Relaxed structures: Li3NbO4

Biaxial strain was applied to Li3NbO4 in the (110) plane. Positive strain is tensile. The atoms and the rest of the lattice relaxed, so that the only stress is the imposed one.

Li3NbO4 (I4/mmm), relaxed in LDA (VASP):
{"group": "I4/mmm", "cell": {"a": 4.06, "c": 8.222}, "sites": [["Li", "2a", 0, 0, 0], ["Li", "4d", 0, 0.5, 0.25], ["Nb", "2b", 0, 0, 0.5], ["O", "4c", 0, 0.5, 0], ["O", "4e", 0, 0, 0.2683]]}

Li3NbO4 (I4/mmm), relaxed in r2SCAN+D3(BJ)-ATM (our DFT code):
{"group": "I4/mmm", "cell": {"a": 4.097, "c": 8.377}, "sites": [["Li", "2a", 0, 0, 0], ["Li", "4d", 0, 0.5, 0.25], ["Nb", "2b", 0, 0, 0.5], ["O", "4c", 0, 0.5, 0], ["O", "4e", 0, 0, 0.2721]]}

Li3NbO4 (I4/mmm), relaxed in TM (VASP):
{"group": "I4/mmm", "cell": {"a": 4.118, "c": 8.327}, "sites": [["Li", "2a", 0, 0, 0], ["Li", "4d", 0, 0.5, 0.25], ["Nb", "2b", 0, 0, 0.5], ["O", "4c", 0, 0.5, 0], ["O", "4e", 0, 0, 0.2693]]}

Li3NbO4 (I4/mmm), relaxed in B3PW91 (VASP):
{"group": "I4/mmm", "cell": {"a": 4.096, "c": 8.608}, "sites": [["Li", "2a", 0, 0, 0], ["Li", "4d", 0, 0.5, 0.25], ["Nb", "2b", 0, 0, 0.5], ["O", "4c", 0, 0.5, 0], ["O", "4e", 0, 0, 0.2794]]}

Li3NbO4 (I4/mmm), -1.5% biaxial strain in the (110) plane, relaxed in r2SCAN (our DFT code):
{"group": "Fmmm", "cell": {"a": 5.719, "b": 5.849, "c": 8.327}, "sites": [["Li", "4a", 0, 0, 0], ["Li", "8f", 0.25, 0.25, 0.25], ["Nb", "4b", 0, 0, 0.5], ["O", "8e", 0.25, 0.25, 0], ["O", "8i", 0, 0, 0.2708]]}

Li3NbO4 (I4/mmm), -1.5% biaxial strain in the (110) plane, relaxed in PBEsol (our DFT code):
{"group": "Fmmm", "cell": {"a": 5.706, "b": 5.837, "c": 8.313}, "sites": [["Li", "4a", 0, 0, 0], ["Li", "8f", 0.25, 0.25, 0.25], ["Nb", "4b", 0, 0, 0.5], ["O", "8e", 0.25, 0.25, 0], ["O", "8i", 0, 0, 0.2704]]}

Li3NbO4 (I4/mmm), -1.5% biaxial strain in the (110) plane, relaxed in LDA (VASP):
{"group": "Fmmm", "cell": {"a": 5.655, "b": 5.788, "c": 8.099}, "sites": [["Li", "4a", 0, 0, 0], ["Li", "8f", 0.25, 0.25, 0.25], ["Nb", "4b", 0, 0, 0.5], ["O", "8e", 0.25, 0.25, 0], ["O", "8i", 0, 0, 0.2651]]}

Li3NbO4 (I4/mmm), -1.5% biaxial strain in the (110) plane, relaxed in r2SCAN+D3(BJ)-ATM (our DFT code):
{"group": "Fmmm", "cell": {"a": 5.707, "b": 5.838, "c": 8.251}, "sites": [["Li", "4a", 0, 0, 0], ["Li", "8f", 0.25, 0.25, 0.25], ["Nb", "4b", 0, 0, 0.5], ["O", "8e", 0.25, 0.25, 0], ["O", "8i", 0, 0, 0.2689]]}

Li3NbO4 (I4/mmm), -1.5% biaxial strain in the (110) plane, relaxed in TM (VASP):
{"group": "Fmmm", "cell": {"a": 5.736, "b": 5.867, "c": 8.202}, "sites": [["Li", "4a", 0, 0, 0], ["Li", "8f", 0.25, 0.25, 0.25], ["Nb", "4b", 0, 0, 0.5], ["O", "8e", 0.25, 0.25, 0], ["O", "8i", 0, 0, 0.2661]]}

Li3NbO4 (I4/mmm), -1.5% biaxial strain in the (110) plane, relaxed in HSE06 (our DFT code):
{"group": "Fmmm", "cell": {"a": 5.693, "b": 5.821, "c": 8.408}, "sites": [["Li", "4a", 0, 0, 0], ["Li", "8f", 0.25, 0.25, 0.25], ["Nb", "4b", 0, 0, 0.5], ["O", "8e", 0.25, 0.25, 0], ["O", "8i", 0, 0, 0.2748]]}

Li3NbO4 (I4/mmm), -1.5% biaxial strain in the (110) plane, relaxed in vdW-DF2 (SIESTA):
{"group": "Fmmm", "cell": {"a": 5.85, "b": 5.981, "c": 8.677}, "sites": [["Li", "4a", 0, 0, 0], ["Li", "8f", 0.25, 0.25, 0.25], ["Nb", "4b", 0, 0, 0.5], ["O", "8e", 0.25, 0.25, 0], ["O", "8i", 0, 0, 0.2752]]}

Li3NbO4 (I4/mmm), -0.75% biaxial strain in the (110) plane, relaxed in r2SCAN (our DFT code):
{"group": "Fmmm", "cell": {"a": 5.763, "b": 5.827, "c": 8.39}, "sites": [["Li", "4a", 0, 0, 0], ["Li", "8f", 0.25, 0.25, 0.25], ["Nb", "4b", 0, 0, 0.5], ["O", "8e", 0.25, 0.25, 0], ["O", "8i", 0, 0, 0.2724]]}

Li3NbO4 (I4/mmm), -0.75% biaxial strain in the (110) plane, relaxed in PBEsol (our DFT code):
{"group": "Fmmm", "cell": {"a": 5.75, "b": 5.815, "c": 8.376}, "sites": [["Li", "4a", 0, 0, 0], ["Li", "8f", 0.25, 0.25, 0.25], ["Nb", "4b", 0, 0, 0.5], ["O", "8e", 0.25, 0.25, 0], ["O", "8i", 0, 0, 0.272]]}

Li3NbO4 (I4/mmm), -0.75% biaxial strain in the (110) plane, relaxed in LDA (VASP):
{"group": "Fmmm", "cell": {"a": 5.698, "b": 5.764, "c": 8.161}, "sites": [["Li", "4a", 0, 0, 0], ["Li", "8f", 0.25, 0.25, 0.25], ["Nb", "4b", 0, 0, 0.5], ["O", "8e", 0.25, 0.25, 0], ["O", "8i", 0, 0, 0.2667]]}

Li3NbO4 (I4/mmm), -0.75% biaxial strain in the (110) plane, relaxed in r2SCAN+D3(BJ)-ATM (our DFT code):
{"group": "Fmmm", "cell": {"a": 5.751, "b": 5.816, "c": 8.314}, "sites": [["Li", "4a", 0, 0, 0], ["Li", "8f", 0.25, 0.25, 0.25], ["Nb", "4b", 0, 0, 0.5], ["O", "8e", 0.25, 0.25, 0], ["O", "8i", 0, 0, 0.2705]]}

Li3NbO4 (I4/mmm), -0.75% biaxial strain in the (110) plane, relaxed in TM (VASP):
{"group": "Fmmm", "cell": {"a": 5.78, "b": 5.842, "c": 8.265}, "sites": [["Li", "4a", 0, 0, 0], ["Li", "8f", 0.25, 0.25, 0.25], ["Nb", "4b", 0, 0, 0.5], ["O", "8e", 0.25, 0.25, 0], ["O", "8i", 0, 0, 0.2677]]}

Li3NbO4 (I4/mmm), -0.75% biaxial strain in the (110) plane, relaxed in HSE06 (our DFT code):
{"group": "Fmmm", "cell": {"a": 5.737, "b": 5.8, "c": 8.472}, "sites": [["Li", "4a", 0, 0, 0], ["Li", "8f", 0.25, 0.25, 0.25], ["Nb", "4b", 0, 0, 0.5], ["O", "8e", 0.25, 0.25, 0], ["O", "8i", 0, 0, 0.2764]]}

Li3NbO4 (I4/mmm), -0.75% biaxial strain in the (110) plane, relaxed in vdW-DF2 (SIESTA):
{"group": "Fmmm", "cell": {"a": 5.894, "b": 5.96, "c": 8.743}, "sites": [["Li", "4a", 0, 0, 0], ["Li", "8f", 0.25, 0.25, 0.25], ["Nb", "4b", 0, 0, 0.5], ["O", "8e", 0.25, 0.25, 0], ["O", "8i", 0, 0, 0.2768]]}

Li3NbO4 (I4/mmm), +0.75% biaxial strain in the (110) plane, relaxed in r2SCAN (our DFT code):
{"group": "Fmmm", "cell": {"a": 5.786, "b": 5.85, "c": 8.517}, "sites": [["Li", "4a", 0, 0, 0], ["Li", "8f", 0.25, 0.25, 0.25], ["Nb", "4b", 0, 0, 0.5], ["O", "8e", 0.25, 0.25, 0], ["O", "8i", 0, 0, 0.2757]]}

Li3NbO4 (I4/mmm), +0.75% biaxial strain in the (110) plane, relaxed in PBEsol (our DFT code):
{"group": "Fmmm", "cell": {"a": 5.772, "b": 5.836, "c": 8.503}, "sites": [["Li", "4a", 0, 0, 0], ["Li", "8f", 0.25, 0.25, 0.25], ["Nb", "4b", 0, 0, 0.5], ["O", "8e", 0.25, 0.25, 0], ["O", "8i", 0, 0, 0.2752]]}

Li3NbO4 (I4/mmm), +0.75% biaxial strain in the (110) plane, relaxed in LDA (VASP):
{"group": "Fmmm", "cell": {"a": 5.719, "b": 5.784, "c": 8.284}, "sites": [["Li", "4a", 0, 0, 0], ["Li", "8f", 0.25, 0.25, 0.25], ["Nb", "4b", 0, 0, 0.5], ["O", "8e", 0.25, 0.25, 0], ["O", "8i", 0, 0, 0.2699]]}

Li3NbO4 (I4/mmm), +0.75% biaxial strain in the (110) plane, relaxed in r2SCAN+D3(BJ)-ATM (our DFT code):
{"group": "Fmmm", "cell": {"a": 5.774, "b": 5.838, "c": 8.439}, "sites": [["Li", "4a", 0, 0, 0], ["Li", "8f", 0.25, 0.25, 0.25], ["Nb", "4b", 0, 0, 0.5], ["O", "8e", 0.25, 0.25, 0], ["O", "8i", 0, 0, 0.2737]]}

Li3NbO4 (I4/mmm), +0.75% biaxial strain in the (110) plane, relaxed in TM (VASP):
{"group": "Fmmm", "cell": {"a": 5.801, "b": 5.867, "c": 8.39}, "sites": [["Li", "4a", 0, 0, 0], ["Li", "8f", 0.25, 0.25, 0.25], ["Nb", "4b", 0, 0, 0.5], ["O", "8e", 0.25, 0.25, 0], ["O", "8i", 0, 0, 0.2709]]}

Li3NbO4 (I4/mmm), +0.75% biaxial strain in the (110) plane, relaxed in HSE06 (our DFT code):
{"group": "Fmmm", "cell": {"a": 5.761, "b": 5.823, "c": 8.6}, "sites": [["Li", "4a", 0, 0, 0], ["Li", "8f", 0.25, 0.25, 0.25], ["Nb", "4b", 0, 0, 0.5], ["O", "8e", 0.25, 0.25, 0], ["O", "8i", 0, 0, 0.2796]]}

Li3NbO4 (I4/mmm), +0.75% biaxial strain in the (110) plane, relaxed in vdW-DF2 (SIESTA):
{"group": "Fmmm", "cell": {"a": 5.919, "b": 5.984, "c": 8.875}, "sites": [["Li", "4a", 0, 0, 0], ["Li", "8f", 0.25, 0.25, 0.25], ["Nb", "4b", 0, 0, 0.5], ["O", "8e", 0.25, 0.25, 0], ["O", "8i", 0, 0, 0.2799]]}

Li3NbO4 (I4/mmm), +1.5% biaxial strain in the (110) plane, relaxed in r2SCAN (our DFT code):
{"group": "Fmmm", "cell": {"a": 5.767, "b": 5.894, "c": 8.58}, "sites": [["Li", "4a", 0, 0, 0], ["Li", "8f", 0.25, 0.25, 0.25], ["Nb", "4b", 0, 0, 0.5], ["O", "8e", 0.25, 0.25, 0], ["O", "8i", 0, 0, 0.2773]]}

Li3NbO4 (I4/mmm), +1.5% biaxial strain in the (110) plane, relaxed in PBEsol (our DFT code):
{"group": "Fmmm", "cell": {"a": 5.752, "b": 5.88, "c": 8.566}, "sites": [["Li", "4a", 0, 0, 0], ["Li", "8f", 0.25, 0.25, 0.25], ["Nb", "4b", 0, 0, 0.5], ["O", "8e", 0.25, 0.25, 0], ["O", "8i", 0, 0, 0.2768]]}

Li3NbO4 (I4/mmm), +1.5% biaxial strain in the (110) plane, relaxed in LDA (VASP):
{"group": "Fmmm", "cell": {"a": 5.698, "b": 5.827, "c": 8.346}, "sites": [["Li", "4a", 0, 0, 0], ["Li", "8f", 0.25, 0.25, 0.25], ["Nb", "4b", 0, 0, 0.5], ["O", "8e", 0.25, 0.25, 0], ["O", "8i", 0, 0, 0.2715]]}

Li3NbO4 (I4/mmm), +1.5% biaxial strain in the (110) plane, relaxed in r2SCAN+D3(BJ)-ATM (our DFT code):
{"group": "Fmmm", "cell": {"a": 5.755, "b": 5.881, "c": 8.502}, "sites": [["Li", "4a", 0, 0, 0], ["Li", "8f", 0.25, 0.25, 0.25], ["Nb", "4b", 0, 0, 0.5], ["O", "8e", 0.25, 0.25, 0], ["O", "8i", 0, 0, 0.2753]]}

Li3NbO4 (I4/mmm), +1.5% biaxial strain in the (110) plane, relaxed in TM (VASP):
{"group": "Fmmm", "cell": {"a": 5.779, "b": 5.911, "c": 8.452}, "sites": [["Li", "4a", 0, 0, 0], ["Li", "8f", 0.25, 0.25, 0.25], ["Nb", "4b", 0, 0, 0.5], ["O", "8e", 0.25, 0.25, 0], ["O", "8i", 0, 0, 0.2725]]}

Li3NbO4 (I4/mmm), +1.5% biaxial strain in the (110) plane, relaxed in HSE06 (our DFT code):
{"group": "Fmmm", "cell": {"a": 5.742, "b": 5.867, "c": 8.664}, "sites": [["Li", "4a", 0, 0, 0], ["Li", "8f", 0.25, 0.25, 0.25], ["Nb", "4b", 0, 0, 0.5], ["O", "8e", 0.25, 0.25, 0], ["O", "8i", 0, 0, 0.2812]]}

Li3NbO4 (I4/mmm), +1.5% biaxial strain in the (110) plane, relaxed in B3PW91 (VASP):
{"group": "Fmmm", "cell": {"a": 5.755, "b": 5.879, "c": 8.744}, "sites": [["Li", "4a", 0, 0, 0], ["Li", "8f", 0.25, 0.25, 0.25], ["Nb", "4b", 0, 0, 0.5], ["O", "8e", 0.25, 0.25, 0], ["O", "8i", 0, 0, 0.2827]]}

Li3NbO4 (I4/mmm), +1.5% biaxial strain in the (110) plane, relaxed in vdW-DF2 (SIESTA):
{"group": "Fmmm", "cell": {"a": 5.901, "b": 6.028, "c": 8.941}, "sites": [["Li", "4a", 0, 0, 0], ["Li", "8f", 0.25, 0.25, 0.25], ["Nb", "4b", 0, 0, 0.5], ["O", "8e", 0.25, 0.25, 0], ["O", "8i", 0, 0, 0.2814]]}

Li3NbO4 (I4/mmm), +1.5% biaxial strain in the (110) plane, other dimensions held, relaxed in r2SCAN (our DFT code):
{"group": "Fmmm", "cell": {"a": 5.806, "b": 5.894, "c": 8.58}, "sites": [["Li", "4a", 0, 0, 0], ["Li", "8f", 0.25, 0.25, 0.25], ["Nb", "4b", 0, 0, 0.5], ["O", "8e", 0.25, 0.25, 0], ["O", "8i", 0, 0, 0.2774]]}

Li3NbO4 (I4/mmm), +1.5% biaxial strain in the (110) plane, other dimensions held, relaxed in PBEsol (our DFT code):
{"group": "Fmmm", "cell": {"a": 5.793, "b": 5.88, "c": 8.566}, "sites": [["Li", "4a", 0, 0, 0], ["Li", "8f", 0.25, 0.25, 0.25], ["Nb", "4b", 0, 0, 0.5], ["O", "8e", 0.25, 0.25, 0], ["O", "8i", 0, 0, 0.2769]]}

Li3NbO4 (I4/mmm), +1.5% biaxial strain in the (110) plane, other dimensions held, relaxed in LDA (VASP):
{"group": "Fmmm", "cell": {"a": 5.741, "b": 5.827, "c": 8.346}, "sites": [["Li", "4a", 0, 0, 0], ["Li", "8f", 0.25, 0.25, 0.25], ["Nb", "4b", 0, 0, 0.5], ["O", "8e", 0.25, 0.25, 0], ["O", "8i", 0, 0, 0.2716]]}

Li3NbO4 (I4/mmm), +1.5% biaxial strain in the (110) plane, other dimensions held, relaxed in r2SCAN+D3(BJ)-ATM (our DFT code):
{"group": "Fmmm", "cell": {"a": 5.794, "b": 5.881, "c": 8.502}, "sites": [["Li", "4a", 0, 0, 0], ["Li", "8f", 0.25, 0.25, 0.25], ["Nb", "4b", 0, 0, 0.5], ["O", "8e", 0.25, 0.25, 0], ["O", "8i", 0, 0, 0.2754]]}

Li3NbO4 (I4/mmm), +1.5% biaxial strain in the (110) plane, other dimensions held, relaxed in TM (VASP):
{"group": "Fmmm", "cell": {"a": 5.823, "b": 5.911, "c": 8.452}, "sites": [["Li", "4a", 0, 0, 0], ["Li", "8f", 0.25, 0.25, 0.25], ["Nb", "4b", 0, 0, 0.5], ["O", "8e", 0.25, 0.25, 0], ["O", "8i", 0, 0, 0.2726]]}

Li3NbO4 (I4/mmm), +1.5% biaxial strain in the (110) plane, other dimensions held, relaxed in HSE06 (our DFT code):
{"group": "Fmmm", "cell": {"a": 5.78, "b": 5.867, "c": 8.664}, "sites": [["Li", "4a", 0, 0, 0], ["Li", "8f", 0.25, 0.25, 0.25], ["Nb", "4b", 0, 0, 0.5], ["O", "8e", 0.25, 0.25, 0], ["O", "8i", 0, 0, 0.2813]]}

Li3NbO4 (I4/mmm), +1.5% biaxial strain in the (110) plane, other dimensions held, relaxed in vdW-DF2 (SIESTA):
{"group": "Fmmm", "cell": {"a": 5.939, "b": 6.028, "c": 8.941}, "sites": [["Li", "4a", 0, 0, 0], ["Li", "8f", 0.25, 0.25, 0.25], ["Nb", "4b", 0, 0, 0.5], ["O", "8e", 0.25, 0.25, 0], ["O", "8i", 0, 0, 0.2815]]}
